Relaxed structures: Zn3S2Se

One point defect at a time was put into Zn3S2Se: S vacancy (site 1 of 2); Se vacancy; S-on-Se antisite. The perfect cell has 24 atoms. Its lattice was held, and the atoms relaxed.

A neutral S vacancy (site 1 of 2) in Zn3S2Se (R3m), 24-atom cell, relaxed in PBEsol (VASP):
23
Lattice="-3.8503 6.6689 0 -3.8503 -6.6689 0 3.8503 -2.223 9.4747" pbc="T T T"
Zn -0.093 0.003 0.066
Zn -1.968 3.25 0.066
S -3.889 -2.224 0.69
S -2.115 1 0.679
S -5.794 1.076 0.69
S -3.884 4.425 0.78
Zn -1.869 -5.51 3.026
Zn -3.78 -2.201 3.026
Zn -2.005 1.063 3.046
Zn -0.043 -2.25 3.086
Se -3.879 -4.464 3.878
Se -5.744 -1.095 3.913
Se -1.893 -1.128 4.122
Se -3.847 2.256 4.122
Zn -1.393 -7.475 6.224
Zn -0.099 2.164 6.341
Zn -0.099 -4.08 6.675
Zn -1.656 -1.382 6.675
S -1.99 1.072 7.131
S -1.965 -5.498 7.184
S -3.817 -2.29 7.184
Zn -0.207 -2.344 8.965
Zn 1.897 -5.575 9.448

A neutral Se vacancy in Zn3S2Se (R3m), 24-atom cell, relaxed in PBEsol (VASP):
{"group": "R3m", "cell": {"a": 7.701, "c": 28.424}, "sites": [["S", "3a", 0, 0, 0.1912], ["S", "3a", 0, 0, 0.42], ["S", "9b", 0.0056, 0.5028, 0.416], ["S", "9b", 0.1692, 0.3385, 0.5273], ["Se", "9b", 0.1708, 0.3416, 0.3028], ["Zn", "3a", 0, 0, 0.0737], ["Zn", "3a", 0, 0, 0.2752], ["Zn", "3a", 0, 0, 0.5041], ["Zn", "9b", 0.0032, 0.5016, 0.4992], ["Zn", "9b", 0.0103, 0.5051, 0.0547], ["Zn", "9b", 0.2016, 0.4032, 0.61]]}

A neutral S-on-Se antisite in Zn3S2Se (R3m), 24-atom cell, relaxed in PBEsol (VASP):
{"group": "R3m", "cell": {"a": 7.701, "c": 28.424}, "sites": [["S", "3a", 0, 0, 0.1926], ["S", "3a", 0, 0, 0.4192], ["S", "3a", 0, 0, 0.9724], ["S", "9b", 0.1676, 0.3352, 0.7506], ["S", "9b", 0.1678, 0.3357, 0.5269], ["Se", "9b", 0.1669, 0.3338, 0.306], ["Zn", "3a", 0, 0, 0.0554], ["Zn", "3a", 0, 0, 0.2741], ["Zn", "3a", 0, 0, 0.5016], ["Zn", "9b", 0.0011, 0.5006, 0.0587], ["Zn", "9b", 0.167, 0.3339, 0.8328], ["Zn", "9b", 0.1718, 0.3436, 0.6088]]}
